Gd5Ru3Ga2 (I213)

The starting structure is that of Pr5Ru3Al2 (I213), with Pr replaced by Gd, and Al replaced by Ga.

Method
VASP relaxed the atoms and the lattice in PBE+U, with PBE PAW potentials (Ga_d, Ru_pv, Gd), a 520 eV cutoff, Gaussian smearing of 0.1 eV, U = 6 eV on Gd f and 4×4×4 k-points along the computed cell's own vectors. The spins are collinear and spin–orbit coupling is left out, so no moment has an orbital part. An atom's moment is the part within a sphere round it, so the atoms' moments needn't add up to the cell's. In a test, a search of spin orders like the one below ended with antiparallel spins for three in four known antiferromagnets, and with parallel ones for seven in eight ferromagnets.

Computing times, on virtual CPUs of a shared Intel Xeon server
Method | k-points | Work | Runs | Total CPU time
PBE+U (VASP) | 4×4×4 | 1 cell of 20 atoms, relaxed | 5 | 53 h
A total includes any relaxation, mostly from another method's geometry, and further runs for band edges, spin states, other properties or references, whose cells and meshes can differ.

The PBE+U formation energy is against the pure elements, each relaxed by the same method, and has no fitted corrections. In a test on known compounds, such values lay typically 0.05 eV per atom from measured enthalpies, and over 0.18 in one case of ten. It doesn't show whether the crystal is stable against other compounds.

Structure
The crystal is cubic, I213 (No. 199), with a = 9.707 Å. These and the sites are of the conventional cell, and the computed one has 20 atoms.

Element | Site | Position | Spin moment in PBE+U (μB)
Ga | 8a | 0.2940, 0.2940, 0.2940 | 0.00
Ru | 12b | 0, 1/4, 0.8733 | −0.19
Gd | 12b | 0, 1/4, 0.4339 | 6.94
Gd | 8a | 0.1081, 0.1081, 0.1081 | 6.95

Results
Property | Method and value
Net spin moment of the 20-atom cell | PBE+U gives 71.99 μB
Formation energy | PBE+U gives −0.429 eV/atom
Volume | PBE+U gives 22.87 Å³ per atom

In PBE+U the state given has parallel spins, and no gap or one of under 0.1 eV. Its spins started with sizes of 7 μB on Gd. The crystal was first relaxed from a start with parallel spins, and two other patterns of signs were then tried at that geometry. The first state is the one given. The nearest other had antiparallel spins that don't cancel, with a net moment of 57.77 μB for this cell, and lay 2 meV per atom of Gd above it. So small a difference leaves the true order open. The relaxation kept the symmetry of the atoms and their starting spins. Any distortions of under 0.02 Å were then averaged out.